Relaxed structures: MgPbSn2Te4

In MgPbSn2Te4, every Mg atom was replaced by Be or Hg. Each began in the structure of MgPbSn2Te4, and the atoms and the lattice relaxed within its symmetry.

MgPbSn2Te4 (P2/m), relaxed in PBEsol (VASP):
{"group": "P2/m", "cell": {"a": 7.623, "b": 4.428, "c": 7.678, "beta": 109.43}, "sites": [["Mg", "1f", 0, 0.5, 0.5], ["Pb", "1a", 0, 0, 0], ["Sn", "1e", 0.5, 0.5, 0], ["Sn", "1g", 0.5, 0, 0.5], ["Te", "2m", 0.2397, 0, 0.7341], ["Te", "2n", 0.2478, 0.5, 0.2631]]}

MgPbSn2Te4 (P2/m), relaxed in LDA (GPAW):
{"group": "P2/m", "cell": {"a": 7.537, "b": 4.377, "c": 7.59, "beta": 109.43}, "sites": [["Mg", "1f", 0, 0.5, 0.5], ["Pb", "1a", 0, 0, 0], ["Sn", "1e", 0.5, 0.5, 0], ["Sn", "1g", 0.5, 0, 0.5], ["Te", "2m", 0.2397, 0, 0.7342], ["Te", "2n", 0.2478, 0.5, 0.2628]]}

BePbSn2Te4 (P2/m), unstable to distortion according to a learned potential, relaxed in PBEsol (VASP):
{"group": "P2/m", "cell": {"a": 7.4, "b": 4.317, "c": 7.572, "beta": 108.88}, "sites": [["Be", "1f", 0, 0.5, 0.5], ["Pb", "1a", 0, 0, 0], ["Sn", "1e", 0.5, 0.5, 0], ["Sn", "1g", 0.5, 0, 0.5], ["Te", "2m", 0.2236, 0, 0.7177], ["Te", "2n", 0.2298, 0.5, 0.2806]]}

HgPbSn2Te4 (P2/m), relaxed in PBEsol (VASP):
{"group": "P2/m", "cell": {"a": 7.668, "b": 4.42, "c": 7.7, "beta": 110.15}, "sites": [["Hg", "1e", 0.5, 0.5, 0], ["Pb", "1a", 0, 0, 0], ["Sn", "1f", 0, 0.5, 0.5], ["Sn", "1g", 0.5, 0, 0.5], ["Te", "2m", 0.257, 0, 0.7516], ["Te", "2n", 0.2552, 0.5, 0.2564]]}

HgPbSn2Te4 (P2/m), relaxed in BEEF-vdW (VASP):
{"group": "P2/m", "cell": {"a": 7.933, "b": 4.561, "c": 7.968, "beta": 110.08}, "sites": [["Hg", "1e", 0.5, 0.5, 0], ["Pb", "1a", 0, 0, 0], ["Sn", "1f", 0, 0.5, 0.5], ["Sn", "1g", 0.5, 0, 0.5], ["Te", "2m", 0.2527, 0, 0.7479], ["Te", "2n", 0.2522, 0.5, 0.2584]]}

HgPbSn2Te4 (P2/m), relaxed in LDA (GPAW):
{"group": "P2/m", "cell": {"a": 7.579, "b": 4.37, "c": 7.588, "beta": 109.92}, "sites": [["Hg", "1e", 0.5, 0.5, 0], ["Pb", "1a", 0, 0, 0], ["Sn", "1f", 0, 0.5, 0.5], ["Sn", "1g", 0.5, 0, 0.5], ["Te", "2m", 0.257, 0, 0.7517], ["Te", "2n", 0.2561, 0.5, 0.2552]]}
